Relaxed structures: Nb8Re

In Nb8Re, every Nb atom was replaced by Ti, V, Ta or W. Each began in the structure of Nb8Re, and the atoms and the lattice relaxed within its symmetry.

Nb8Re (I4/mmm), relaxed in PBEsol (our DFT code):
{"group": "I4/mmm", "cell": {"a": 9.771, "c": 3.222}, "sites": [["Nb", "8h", 0.1625, 0.1625, 0.5], ["Nb", "8i", 0, 0.332, 0], ["Re", "2a", 0, 0, 0]]}

Nb8Re (I4/mmm), relaxed in LDA (VASP):
{"group": "I4/mmm", "cell": {"a": 9.747, "c": 3.219}, "sites": [["Nb", "8h", 0.1626, 0.1626, 0.5], ["Nb", "8i", 0, 0.332, 0], ["Re", "2a", 0, 0, 0]]}

Nb8Re (I4/mmm), relaxed in SCAN+rVV10 (VASP):
{"group": "I4/mmm", "cell": {"a": 9.804, "c": 3.234}, "sites": [["Nb", "8h", 0.1616, 0.1616, 0.5], ["Nb", "8i", 0, 0.3322, 0], ["Re", "2a", 0, 0, 0]]}

Ti8Re (I4/mmm), unstable to distortion according to a learned potential, relaxed in r2SCAN (our DFT code):
{"group": "I4/mmm", "cell": {"a": 9.812, "c": 3.139}, "sites": [["Re", "2a", 0, 0, 0], ["Ti", "8h", 0.1553, 0.1553, 0.5], ["Ti", "8i", 0, 0.3359, 0]]}

Ti8Re (I4/mmm), unstable to distortion according to a learned potential, relaxed in HSE06 (our DFT code):
{"group": "I4/mmm", "cell": {"a": 9.838, "c": 3.129}, "sites": [["Re", "2a", 0, 0, 0], ["Ti", "8h", 0.1539, 0.1539, 0.5], ["Ti", "8i", 0, 0.3373, 0]]}

Ti8Re (I4/mmm), unstable to distortion according to a learned potential, relaxed in HSE12s (our DFT code):
{"group": "I4/mmm", "cell": {"a": 9.821, "c": 3.142}, "sites": [["Re", "2a", 0, 0, 0], ["Ti", "8h", 0.1538, 0.1538, 0.5], ["Ti", "8i", 0, 0.3373, 0]]}

V8Re (I4/mmm), relaxed in HSE06 (our DFT code):
{"group": "I4/mmm", "cell": {"a": 8.958, "c": 2.953}, "sites": [["Re", "2a", 0, 0, 0], ["V", "8h", 0.1672, 0.1672, 0.5], ["V", "8i", 0, 0.3383, 0]]}

V8Re (I4/mmm), relaxed in HSE12s (our DFT code):
{"group": "I4/mmm", "cell": {"a": 8.944, "c": 2.942}, "sites": [["Re", "2a", 0, 0, 0], ["V", "8h", 0.1674, 0.1674, 0.5], ["V", "8i", 0, 0.3389, 0]]}

Ta8Re (I4/mmm), relaxed in HSE06 (our DFT code):
{"group": "I4/mmm", "cell": {"a": 9.879, "c": 3.253}, "sites": [["Re", "2a", 0, 0, 0], ["Ta", "8h", 0.1617, 0.1617, 0.5], ["Ta", "8i", 0, 0.3358, 0]]}

Ta8Re (I4/mmm), relaxed in HSE12s (our DFT code):
{"group": "I4/mmm", "cell": {"a": 9.883, "c": 3.251}, "sites": [["Re", "2a", 0, 0, 0], ["Ta", "8h", 0.1614, 0.1614, 0.5], ["Ta", "8i", 0, 0.3357, 0]]}

W8Re (I4/mmm), relaxed in LDA (VASP):
{"group": "I4/mmm", "cell": {"a": 9.384, "c": 3.127}, "sites": [["Re", "2a", 0, 0, 0], ["W", "8h", 0.1665, 0.1665, 0.5], ["W", "8i", 0, 0.3326, 0]]}

W8Re (I4/mmm), relaxed in SCAN+rVV10 (VASP):
{"group": "I4/mmm", "cell": {"a": 9.414, "c": 3.144}, "sites": [["Re", "2a", 0, 0, 0], ["W", "8h", 0.1661, 0.1661, 0.5], ["W", "8i", 0, 0.3325, 0]]}

W8Re (I4/mmm), relaxed in r2SCAN (our DFT code):
{"group": "I4/mmm", "cell": {"a": 9.479, "c": 3.162}, "sites": [["Re", "2a", 0, 0, 0], ["W", "8h", 0.1663, 0.1663, 0.5], ["W", "8i", 0, 0.3325, 0]]}

W8Re (I4/mmm), relaxed in HSE06 (our DFT code):
{"group": "I4/mmm", "cell": {"a": 9.457, "c": 3.157}, "sites": [["Re", "2a", 0, 0, 0], ["W", "8h", 0.1663, 0.1663, 0.5], ["W", "8i", 0, 0.3325, 0]]}

W8Re (I4/mmm), relaxed in HSE12s (our DFT code):
{"group": "I4/mmm", "cell": {"a": 9.443, "c": 3.153}, "sites": [["Re", "2a", 0, 0, 0], ["W", "8h", 0.1662, 0.1662, 0.5], ["W", "8i", 0, 0.3325, 0]]}

W8Re (I4/mmm), held on the lattice of Nb8Re, relaxed in PBEsol (our DFT code):
{"group": "I4/mmm", "cell": {"a": 9.771, "c": 3.222}, "sites": [["Re", "2a", 0, 0, 0], ["W", "8h", 0.1663, 0.1663, 0.5], ["W", "8i", 0, 0.3324, 0]]}

W8Re (I4/mmm), held on the lattice of Nb8Re, relaxed in r2SCAN (our DFT code):
{"group": "I4/mmm", "cell": {"a": 9.858, "c": 3.251}, "sites": [["Re", "2a", 0, 0, 0], ["W", "8h", 0.1664, 0.1664, 0.5], ["W", "8i", 0, 0.3323, 0]]}

W8Re (I4/mmm), held on the lattice of Nb8Re, relaxed in HSE06 (our DFT code):
{"group": "I4/mmm", "cell": {"a": 9.825, "c": 3.238}, "sites": [["Re", "2a", 0, 0, 0], ["W", "8h", 0.1663, 0.1663, 0.5], ["W", "8i", 0, 0.3322, 0]]}

W8Re (I4/mmm), held on the lattice of Nb8Re, relaxed in HSE12s (our DFT code):
{"group": "I4/mmm", "cell": {"a": 9.822, "c": 3.238}, "sites": [["Re", "2a", 0, 0, 0], ["W", "8h", 0.1661, 0.1661, 0.5], ["W", "8i", 0, 0.3322, 0]]}
